Ru9Pt (P-6m2)

The starting structure is that of Ru (P6_3/mmc), with 1/10 of the Ru replaced by Pt in one ordered arrangement.

We optimised the atoms and lattice with plane-wave r2SCAN in our DFT code, keeping the symmetry. For comparison we relaxed it with PBEsol (our DFT code) and the machine-learned potential PET-MAD-S 1.6.

Computing times, on virtual CPUs of a shared Intel Xeon (Granite Rapids) server
Method | k-points | One run
r2SCAN (our DFT code) | 13×13×2 | 1.9 min on 2 CPUs
r2SCAN (GPAW) | 13×13×2 | not given
PBEsol (our DFT code) | 13×13×2 | 2.3 min on 1 CPU
PET-MAD-S 1.6 | n/a | under 1 s on 1 CPU
One run is the wall time to compute the 10-atom cell from scratch, at fixed geometry with those k-points, plus any analysis of its bands, orbitals and charges, which differs between methods.

The density of states is a broadened average over interpolated bands, and can be 20% or more from the value at the Fermi level itself. The k-mesh alone can make changes of about 3% in the density of states, so its trend here is hardly resolved.

{"space_group": "P-6m2 (No. 187)", "abc_angstrom": [2.711, 2.711, 21.493], "angles": [90, 90, 120], "sites": [["Ru", "2i", 0.6667, 0.3333, 0.4014], ["Ru", "2g", 0, 0, 0.3018], ["Ru", "2i", 0.6667, 0.3333, 0.2028], ["Ru", "2g", 0, 0, 0.1067], ["Ru", "1b", 0, 0, 0.5], ["Pt", "1e", 0.6667, 0.3333, 0]]}

Property | r2SCAN | PBEsol | PET-MAD-S 1.6
Formation energy (eV/atom) | 0.005 | 0.004 | 0.008
Volume per atom (Å³) | 13.68 | 13.50 | 13.70
Bulk modulus (GPa) | n/a | n/a | 266
Density of states at E_F (states/eV per atom) | 0.84 | 0.85 | n/a
Highest phonon at Γ (cm⁻¹) | n/a | 274 | 250

It has no band gap in r2SCAN, and the states at the Fermi level are mainly Ru d.

At 0 K, PBEsol finds no imaginary vibration at the zone centre.